Computed properties of Rb2TeSeS4 (P1)

This crystal was built from RbSeS2 (P1) by replacing 50% of the Se by Te in an ordered pattern.

We optimised the atoms and lattice with plane-wave PBEsol in our DFT code. For comparison we relaxed it with the hybrid HSE06 (our DFT code) and the machine-learned potential MACE-MPA-0.

Computing times, on virtual CPUs of a shared Intel Xeon server
Method | k-points | One run
PBEsol (our DFT code) | 4×4×4 | 2.1 min on 1 CPU
r2SCAN (our DFT code) | 4×4×4 | 62 s on 1 CPU
MGGAC (VASP) | 4×4×4 | not given
DD-PBE0 (VASP) | 3×2×2 | not given
HSE06 (our DFT code) | 3×3×3 | 3 min on 1 CPU
HSE06 (VASP) | 3×3×3 | not given
MACE-MPA-0 | n/a | under 1 s on 1 CPU
One run is the wall time to compute the 8-atom cell from scratch, at fixed geometry with those k-points, plus any analysis of its bands, orbitals and charges, which differs between methods. One run of DD-PBE0 (VASP) leaves out the run for its permittivity. Semilocal runs correct the energies, forces and stresses of HSE06 (our DFT code) and HSE06 (VASP) for a coarse k-mesh, and a single run's time leaves them out.

Spin-orbit coupling is left out of the properties listed below, though the crystal holds Te. The formation energy's elemental references include the S8 molecule. The HSE06 k-mesh is coarse, which can put its gap about 0.05 eV off.

The crystal is triclinic (P1). Its primitive cell in POSCAR format:
Rb2TeSeS4
1.0
6.0322 -0.231 0.0066
2.2869 5.7985 -0.0201
1.9289 -0.4411 6.8524
S Te Se Rb
4 1 1 2
Direct
0.1001 0.4895 0.1546
0.1998 0.2908 0.3805
0.5096 0.9956 0.7175
0.6506 0.7392 0.8911
0.5094 0.3936 0.8483
0.8927 0.1487 0.5186
0.001 0.023 0.0203
0.4603 0.6803 0.3818

Band gap (eV): PBEsol gives 1.32, HSE06 gives 2.07
Formation energy (eV/atom): PBEsol gives −0.532, HSE06 gives −0.535, MACE-MPA-0 gives −0.491
Volume per atom (Å³): PBEsol gives 30.40, HSE06 gives 32.58, MACE-MPA-0 gives 33.99
Mean static permittivity: PBEsol gives 17.7

In PBEsol the gap is nearly direct; the valence edge is mainly S p; the conduction edge is mainly S p and Te p. r2SCAN in our DFT code disagrees on the mean static permittivity, giving 22.4. Local-orbital LDA in the program SIESTA disagrees on the formation energy, giving −0.670 eV/atom.

At 0 K, PBEsol finds no imaginary vibration at the zone centre, though MACE-MPA-0 finds a vibration that is very soft or unstable. Its PBEsol energy of mixing from RbSeS2 and RbTeS2 in the P1 structure is −18 meV/atom.